Crystal record: Cs3Mg3BrCl8 (Cm)

Cs3Mg3BrCl8 was modelled from CsMnCl3 (R-3m) by replacing Mn by Mg, then replacing 11.1% of the Cl by Br in an ordered pattern.

Method
r2SCAN: meta-GGA DFT (VASP), gave the structure
PBE0@PBE: hybrid DFT (GPAW), at the r2SCAN geometry
PBEsol: plane-wave DFT (VASP), relaxed for itself

Computing times, on virtual CPUs of a shared server
Method | k-points | One run
r2SCAN (VASP) | 4×4×4 | not given
PBEsol (VASP) | 4×4×4 | not given
revTPSS (VASP) | 4×4×4 | not given
PBE0@PBE (GPAW) | 2×2×2 | 2.8 min on 4 CPUs
One run is the wall time to compute the 15-atom cell from scratch, at fixed geometry with those k-points, plus any analysis of its bands, orbitals and charges, which differs between methods.

The formation energy's elemental references include the Br2 molecule.

Structure
The crystal is monoclinic (Cm). Its primitive cell in fractional coordinates:
a, b, c = 7.312, 7.312, 9.997 Å; α, β, γ = 111.38°, 111.38°, 59.92°
Br 0.2745 0.2745 0.3279
Cl 0.2864 0.7476 0.3279
Cl 0.7476 0.2864 0.3279
Cl 0.2514 0.7139 0.6744
Cl 0.7126 0.7126 0.6704
Cl 0.7139 0.2514 0.6744
Cl 0.504 0.504 0.0024
Cl 0.0024 0.5026 0.9975
Cl 0.5026 0.0024 0.9975
Mg 0.6185 0.6185 0.8491
Mg 0.3856 0.3856 0.1492
Mg 0.502 0.502 0.5019
Cs 0.781 0.781 0.3447
Cs 0.2196 0.2196 0.6616
Cs 0.9978 0.9978 0.9931

Properties
Method | Band gap (eV) | Formation energy (eV/atom) | Volume per atom (Å³) | Harmonic-mean electron mass (m_e)
r2SCAN | 5.47 | −2.232 | 27.97 | 0.420
PBE0@PBE | 6.75 | n/a | n/a | n/a
PBEsol | 4.63 | −1.999 | 27.25 | 0.391

In r2SCAN the gap is nearly direct; the valence edge is mainly Br p and Cl p; the conduction edge is mainly Mg s and Cl s.

Stability
At 0 K, the machine-learned potential SevenNet-0 finds no imaginary vibration in a supercell of 60 atoms.